Relaxed structures: HfRuSi

Films of HfRuSi with (010) faces were cut to different thicknesses. Each has the bulk's composition, and bare surfaces. Indices refer to the conventional cell of the ordered crystal (Pnma). The in-plane lattice was held at the bulk's, and all atoms relaxed.

HfRuSi (Pnma), relaxed in r2SCAN+SOC:
{"group": "Pnma", "cell": {"a": 6.4, "b": 4.055, "c": 7.272}, "sites": [["Hf", "4c", 0.0054, 0.25, 0.8076], ["Ru", "4c", 0.1598, 0.25, 0.4398], ["Si", "4c", 0.215, 0.75, 0.6157]]}

The (010) surface of HfRuSi (Pnma), 4.0 Å film, relaxed in r2SCAN:
12
Lattice="7.2664 0 0 0 6.4052 0 0 0 15.0168" pbc="T T F"
Si 4.559 1.173 6.192
Si 6.341 4.375 6.192
Hf 1.394 0.058 6.711
Hf 2.239 3.261 6.711
Ru 6.805 2.003 6.833
Ru 4.095 5.206 6.833
Ru 3.171 1.2 8.184
Ru 0.462 4.402 8.184
Hf 5.028 3.144 8.306
Hf 5.872 6.347 8.306
Si 0.926 2.03 8.825
Si 2.708 5.232 8.825

The (010) surface of HfRuSi (Pnma), 4.0 Å film, relaxed in PBEsol:
12
Lattice="7.252 0 0 0 6.3652 0 0 0 15.0168" pbc="T T F"
Si 4.577 1.17 6.19
Si 6.301 4.352 6.19
Hf 1.375 0.047 6.705
Hf 2.251 3.23 6.705
Ru 6.798 1.995 6.843
Ru 4.08 5.178 6.843
Ru 3.172 1.187 8.174
Ru 0.454 4.37 8.174
Hf 5.001 3.135 8.312
Hf 5.877 6.318 8.312
Si 0.951 2.013 8.827
Si 2.675 5.196 8.827

The (010) surface of HfRuSi (Pnma), 6.1 Å film, relaxed in r2SCAN:
18
Lattice="7.2664 0 0 0 6.4052 0 0 0 17.0336" pbc="T T F"
Si 4.335 1.34 6.37
Si 6.565 4.543 6.37
Ru 6.6 2.191 6.499
Ru 4.3 5.393 6.499
Hf 2.257 3.171 6.772
Hf 1.376 6.374 6.772
Ru 3.03 1.12 8.517
Si 0.523 1.842 8.517
Hf 5.176 3.172 8.517
Ru 0.603 4.323 8.517
Si 3.11 5.044 8.517
Hf 5.723 6.374 8.517
Hf 2.257 3.171 10.262
Hf 1.376 6.374 10.262
Ru 6.6 2.191 10.535
Ru 4.3 5.393 10.535
Si 4.335 1.34 10.663
Si 6.565 4.543 10.663

The (010) surface of HfRuSi (Pnma), 6.1 Å film, relaxed in PBEsol:
18
Lattice="7.252 0 0 0 6.3652 0 0 0 17.0336" pbc="T T F"
Si 4.339 1.332 6.386
Si 6.539 4.515 6.386
Ru 6.599 2.164 6.506
Ru 4.279 5.347 6.506
Hf 2.255 3.156 6.771
Hf 1.371 6.338 6.771
Ru 3.026 1.126 8.517
Si 0.531 1.835 8.517
Hf 5.157 3.15 8.517
Ru 0.6 4.309 8.517
Si 3.095 5.017 8.517
Hf 5.721 6.333 8.517
Hf 2.255 3.156 10.263
Hf 1.371 6.338 10.263
Ru 6.599 2.164 10.528
Ru 4.279 5.347 10.528
Si 4.339 1.332 10.647
Si 6.539 4.515 10.647

The (010) surface of HfRuSi (Pnma), 6.1 Å film, relaxed in r2SCAN+SOC:
18
Lattice="7.2719 0 0 0 6.3996 0 0 0 17.0336" pbc="T T F"
Si 4.335 1.342 6.37
Si 6.572 4.541 6.37
Ru 6.607 2.188 6.5
Ru 4.301 5.387 6.5
Hf 2.258 3.167 6.771
Hf 1.378 6.367 6.771
Ru 3.035 1.116 8.517
Si 0.526 1.838 8.517
Hf 5.181 3.173 8.517
Ru 0.601 4.316 8.517
Si 3.11 5.038 8.517
Hf 5.727 6.373 8.517
Hf 2.258 3.167 10.262
Hf 1.378 6.367 10.262
Ru 6.607 2.188 10.533
Ru 4.301 5.387 10.533
Si 4.335 1.342 10.663
Si 6.572 4.541 10.663

The (010) surface of HfRuSi (Pnma), 8.1 Å film, relaxed in r2SCAN:
24
Lattice="7.2664 0 0 0 6.4052 0 0 0 19.0504" pbc="T T F"
Si 4.238 1.277 6.34
Si 6.661 4.48 6.34
Hf 1.449 0.018 6.621
Ru 6.67 2.027 6.591
Hf 2.184 3.221 6.621
Ru 4.23 5.23 6.591
Hf 5.819 0.026 8.453
Ru 3.109 0.972 8.492
Hf 5.081 3.229 8.453
Ru 0.524 4.175 8.492
Si 0.764 1.787 8.569
Si 2.869 4.989 8.569
Si 4.397 1.416 10.482
Si 6.502 4.619 10.482
Ru 6.742 2.231 10.559
Hf 2.186 3.177 10.598
Ru 4.158 5.433 10.559
Hf 1.447 6.379 10.598
Hf 5.082 3.184 12.429
Hf 5.818 6.387 12.429
Ru 3.036 1.175 12.459
Ru 0.597 4.378 12.459
Si 0.605 1.925 12.71
Si 3.028 5.128 12.71

The (010) surface of HfRuSi (Pnma), 8.1 Å film, relaxed in PBEsol:
24
Lattice="7.252 0 0 0 6.3652 0 0 0 19.0504" pbc="T T F"
Si 4.359 1.265 6.364
Si 6.519 4.447 6.364
Ru 6.72 2.035 6.611
Ru 4.158 5.218 6.611
Hf 2.24 3.136 6.696
Hf 1.386 6.319 6.696
Hf 5.811 0.024 8.472
Ru 3.112 0.983 8.451
Hf 5.067 3.206 8.472
Ru 0.514 4.166 8.451
Si 0.749 1.767 8.597
Si 2.877 4.949 8.597
Si 4.375 1.416 10.453
Si 6.503 4.598 10.453
Ru 6.738 2.199 10.6
Hf 2.185 3.159 10.578
Ru 4.14 5.382 10.6
Hf 1.441 6.341 10.578
Hf 5.866 0.047 12.355
Ru 3.094 1.147 12.44
Hf 5.012 3.229 12.355
Ru 0.532 4.33 12.44
Si 0.733 1.918 12.686
Si 2.893 5.101 12.686

The (010) surface of HfRuSi (Pnma), 8.1 Å film, relaxed in r2SCAN+SOC:
24
Lattice="7.2719 0 0 0 6.3996 0 0 0 19.0504" pbc="T T F"
Si 4.248 1.28 6.344
Si 6.659 4.48 6.344
Hf 1.449 0.01 6.628
Ru 6.684 2.028 6.594
Hf 2.187 3.21 6.628
Ru 4.224 5.228 6.594
Hf 5.825 0.03 8.452
Ru 3.114 0.972 8.491
Hf 5.083 3.229 8.452
Ru 0.522 4.172 8.491
Si 0.767 1.783 8.572
Si 2.869 4.983 8.572
Si 4.403 1.417 10.479
Si 6.505 4.617 10.479
Ru 6.75 2.227 10.559
Hf 2.189 3.17 10.599
Ru 4.158 5.427 10.559
Hf 1.447 6.37 10.599
Hf 5.085 3.19 12.422
Hf 5.823 6.389 12.422
Ru 3.048 1.172 12.457
Ru 0.588 4.372 12.457
Si 0.612 1.92 12.707
Si 3.023 5.119 12.707
